Relaxed structures: KNbS3

In KNbS3, every K atom was replaced by Li, Na, Rb or Cs. Each began in the structure of KNbS3, and the atoms and the lattice relaxed within its symmetry.

KNbS3 (Amm2), relaxed in PBEsol (GPAW):
{"group": "Amm2", "cell": {"a": 4.646, "b": 6.891, "c": 7.141}, "sites": [["K", "2a", 0, 0, 0.9936], ["Nb", "2b", 0.5, 0, 0.5469], ["S", "2a", 0, 0, 0.4493], ["S", "4e", 0.5, 0.2477, 0.2436]]}

CsNbS3 (Amm2), relaxed in PBEsol (GPAW):
{"group": "Amm2", "cell": {"a": 4.262, "b": 7.712, "c": 8.405}, "sites": [["Cs", "2a", 0, 0, 0.0065], ["Nb", "2b", 0.5, 0, 0.5685], ["S", "2a", 0, 0, 0.4414], ["S", "4e", 0.5, 0.2252, 0.7303]]}

RbNbS3 (Amm2), held on the lattice of KNbS3, relaxed in r2SCAN (our DFT code) (doubtful: it relaxed to a cell whose proportions differ from the given one's by over 8%):
{"group": "Amm2", "cell": {"a": 4.477, "b": 7.276, "c": 7.734}, "sites": [["Nb", "2b", 0.5, 0, 0.5593], ["Rb", "2a", 0, 0, 0.0013], ["S", "2a", 0, 0, 0.444], ["S", "4e", 0.5, 0.2395, 0.7361]]}
